Relaxed structures: Hf6Zr2Mn

One point defect at a time was put into Hf6Zr2Mn: Hf-on-Zr antisite; Hf vacancy (14-fold site). The perfect cell has 27 atoms. Its lattice was held, and the atoms relaxed.

Hf6Zr2Mn (P-62m), relaxed in r2SCAN:
{"group": "P-62m", "cell": {"a": 8.262, "c": 3.241}, "sites": [["Hf", "3f", 0, 0.2485, 0], ["Hf", "3g", 0, 0.6268, 0.5], ["Mn", "1b", 0, 0, 0.5], ["Zr", "2c", "1/3", "2/3", 0]]}

Hf6Zr2Mn (P-62m), relaxed in PBEsol:
{"group": "P-62m", "cell": {"a": 8.156, "c": 3.215}, "sites": [["Hf", "3f", 0, 0.2495, 0], ["Hf", "3g", 0, 0.6257, 0.5], ["Mn", "1b", 0, 0, 0.5], ["Zr", "2c", "1/3", "2/3", 0]]}

A neutral Hf-on-Zr antisite in Hf6Zr2Mn (P-62m), 27-atom cell, relaxed in r2SCAN:
{"group": "P-6", "cell": {"a": 8.262, "c": 9.722}, "sites": [["Hf", "1c", "1/3", "2/3", 0], ["Hf", "3j", 0.0009, 0.25, 0], ["Hf", "3k", 0.3736, 0.3734, 0.5], ["Hf", "6l", 0.0012, 0.627, 0.1657], ["Hf", "6l", 0.2482, 0.0002, 0.3333], ["Mn", "1b", 0, 0, 0.5], ["Mn", "2g", 0, 0, 0.1666], ["Zr", "1e", "2/3", "1/3", 0], ["Zr", "2h", "1/3", "2/3", 0.3327], ["Zr", "2i", "2/3", "1/3", 0.3328]]}

A neutral Hf-on-Zr antisite in Hf6Zr2Mn (P-62m), 27-atom cell, relaxed in PBEsol:
{"group": "P-6", "cell": {"a": 8.156, "c": 9.646}, "sites": [["Hf", "1c", "1/3", "2/3", 0], ["Hf", "3j", 0.0008, 0.251, 0], ["Hf", "3k", 0, 0.6252, 0.5], ["Hf", "6l", 0.0009, 0.6261, 0.1657], ["Hf", "6l", 0.2492, 0.0002, 0.3333], ["Mn", "1b", 0, 0, 0.5], ["Mn", "2g", 0, 0, 0.1664], ["Zr", "1e", "2/3", "1/3", 0], ["Zr", "2h", "1/3", "2/3", 0.3322], ["Zr", "2i", "2/3", "1/3", 0.3326]]}
